Orthorhombic Ca2Mn3Ge2 from first principles

The starting structure is that of Ca2Ni3Ge2 (Pmma), with Ni replaced by Mn.

Method
VASP relaxed the atoms and the lattice in PBE, with PBE PAW potentials (Ca_pv, Mn_pv, Ge_d), a 520 eV cutoff, Gaussian smearing of 0.1 eV and 3×7×4 k-points along the computed cell's own vectors. The spins are collinear and spin–orbit coupling is left out, so no moment has an orbital part. An atom's moment is the part within a sphere round it, so the atoms' moments needn't add up to the cell's. In a test, such moments on V to Ni lay typically 0.2 to 0.4 μB from measured ordered moments. In a test, a search of spin orders like the one below ended with antiparallel spins for three in four known antiferromagnets, and with parallel ones for seven in eight ferromagnets.

Computing times, on virtual CPUs of a shared Intel Xeon server
Method | k-points | Work | Runs | Total CPU time
PBE (VASP) | 3×7×4 | 1 cell of 14 atoms, relaxed | 12 | 9.1 h
A total includes any relaxation, mostly from another method's geometry, and further runs for band edges, spin states, other properties or references, whose cells and meshes can differ.

The PBE formation energy is against the pure elements, each relaxed by the same method, and has no fitted corrections. In a test on known compounds, such values lay typically 0.05 eV per atom from measured enthalpies, and over 0.18 in one case of ten. It doesn't show whether the crystal is stable against other compounds.

Results
Net spin moment of the 14-atom cell: PBE gives 0.00 μB
Formation energy: PBE gives −0.189 eV/atom
Volume: PBE gives 20.43 Å³ per atom

In PBE the state given has antiparallel spins that cancel, and no gap or one of under 0.1 eV. Its spins started with sizes of 4 μB on Mn. The crystal was first relaxed from a start with parallel spins, and two other patterns of signs were then tried at that geometry. The lower lay 36 meV per atom of Mn below the first state, so it was relaxed in its turn and is the one given. The first had parallel spins, with a net moment of 15.88 μB for this cell. An order that wasn't tried may lie lower. The relaxation kept the symmetry of the atoms and their starting spins. Any distortions of under 0.02 Å were then averaged out.

Structure
The crystal is orthorhombic (Pmma). Its 14-atom cell in fractional coordinates:
a, b, c = 8.972, 4.175, 7.636 Å; α, β, γ = 90°, 90°, 90°
Ca 0.25 0 0.8048
Ca 0.75 0 0.1952
Ca 0 0.5 0.5
Ca 0.5 0.5 0.5
Mn 0.25 0.5 0.1985
Mn 0.75 0.5 0.8015
Mn 0.0947 0 0.1368
Mn 0.9053 0 0.8632
Mn 0.4053 0 0.1368
Mn 0.5947 0 0.8632
Ge 0.25 0 0.409
Ge 0.75 0 0.591
Ge 0 0.5 0
Ge 0.5 0.5 0

Spin moments in μB, in the same order of atoms:
PBE: −0.03 0.03 0.00 0.00 3.09 −3.09 −2.83 2.83 −2.83 2.83 0.00 0.00 0.00 0.00